Crystal record: LaScInBiO6 (Pm)

This crystal was modelled from LaSc2BiO6 (Pmm2; itself made from BiFeO3 by substitution) by replacing 50% of the Sc by Ti in an ordered pattern, then replacing Ti by In.

The geometry is from PBEsol (Quantum ESPRESSO, 90 Ry cutoff) under symmetry constraints. Single-point runs followed with rSCAN (GPAW). Values from the machine-learned potential MACE-MPA-0 follow a separate relaxation.

Computing times, on virtual CPUs of a shared server
Method | k-points | One run
PBEsol (Quantum ESPRESSO) | 9×4×6 | 4.7 min on 16 CPUs
rSCAN (GPAW) | 9×4×6 | not given
MACE-MPA-0 | n/a | under 1 s on 1 CPU
One run is the wall time to compute the 10-atom cell from scratch, at fixed geometry with those k-points, plus any analysis of its bands, orbitals and charges, which differs between methods.

A machine-learned potential finds that this structure, once disturbed, distorts and gains at least 33 meV per atom. Spin-orbit coupling is left out of the properties listed below, though the crystal holds Bi.

data_LaScInBiO6
_symmetry_space_group_name_H-M 'Pm'
_symmetry_Int_Tables_number 6
_cell_length_a 5.329
_cell_length_b 3.531
_cell_length_c 7.783
_cell_angle_alpha 90
_cell_angle_beta 93.55
_cell_angle_gamma 90
loop_
_atom_site_label
_atom_site_fract_x
_atom_site_fract_y
_atom_site_fract_z
O1 0.1263 0 0.2771
O2 0.3523 0 0.9878
O3 0.7184 0.5 0.2123
O4 0.1981 0 0.6538
O5 0.6721 0 0.5107
O6 0.7423 0.5 0.8056
In1 0.5203 0 0.2522
Sc1 0.542 0 0.7554
La1 0.9871 0.5 0.5084
Bi1 0.0569 0.5 0.0368

At 0 K, MACE-MPA-0 finds it unstable, with imaginary vibration at the zone centre (down to 67i cm⁻¹).

Method | Band gap (eV) | Formation energy (eV/atom) | Volume per atom (Å³)
PBEsol | 2.02 | −2.355 | 14.61
MACE-MPA-0 | n/a | −2.471 | 15.18
rSCAN | 2.36 | n/a | n/a

In PBEsol the gap is nearly direct; the valence edge is mainly O p; the conduction edge is mainly O p and Bi p.